Crystal record: Na4Br3F (Pm-3m)

Na4Br3F was modelled from NaF (Fm-3m) by replacing 75% of the F by Br in an ordered pattern.

Method
GPAW relaxed the cell in PBE, with GPAW's PBE PAW data sets, plane waves to 600 eV, Gaussian smearing of 0.02 eV. A copy was also relaxed with the machine-learned potential PET-MAD-S 1.6 and r2SCAN (GPAW).

Computing times, on virtual CPUs of a shared server
Method | k-points | One run
PBE (GPAW) | 5×5×5 | 68 s on 2 CPUs
r2SCAN (GPAW) | 5×5×5 | 2.5 min on 2 CPUs
PET-MAD-S 1.6 | n/a | under 1 s on 1 CPU
One run is the wall time to compute the 8-atom cell from scratch, at fixed geometry with those k-points, plus any analysis of its bands, orbitals and charges, which differs between methods.

A machine-learned potential finds that this structure, once disturbed, distorts and gains at least 56 meV per atom. The formation energy's elemental references include the Br2 molecule.

Structure
The crystal is cubic (Pm-3m). Its primitive cell in fractional coordinates:
a, b, c = 5.825, 5.825, 5.825 Å; α, β, γ = 90°, 90°, 90°
Br 0.5 0.5 0.5
Br 0.5 0 0
Br 0 0 0.5
F 0 0.5 0
Na 0 0 0
Na 0 0.5 0.5
Na 0.5 0 0.5
Na 0.5 0.5 0

Properties
Property | PBE | PET-MAD-S 1.6 | r2SCAN
Band gap (eV) | 4.18 | n/a | 5.12
Formation energy (eV/atom) | −1.803 | −2.033 | −2.025
Volume per atom (Å³) | 24.70 | 23.64 | 23.67
Bulk modulus (GPa) | 22 | 25 | n/a
Harmonic-mean electron mass (m_e) | 0.372 | n/a | 0.382
Harmonic-mean hole mass (m_e) | n/a | n/a | 1.45
Shear modulus (GPa) | 13 | 14 | n/a
Debye temperature from elasticity (K) | 235 | 248 | n/a

In PBE the gap is direct in this ordered cell; the valence edge is mainly F p and Br p; the conduction edge is mainly Na s and Br s. Local-orbital vdW-DF-cx in the program SIESTA disagrees on the harmonic-mean hole mass, giving 1.88 m_e.

Stability
At 0 K, PBE finds it unstable, with imaginary vibration at the zone centre (down to 148i cm⁻¹).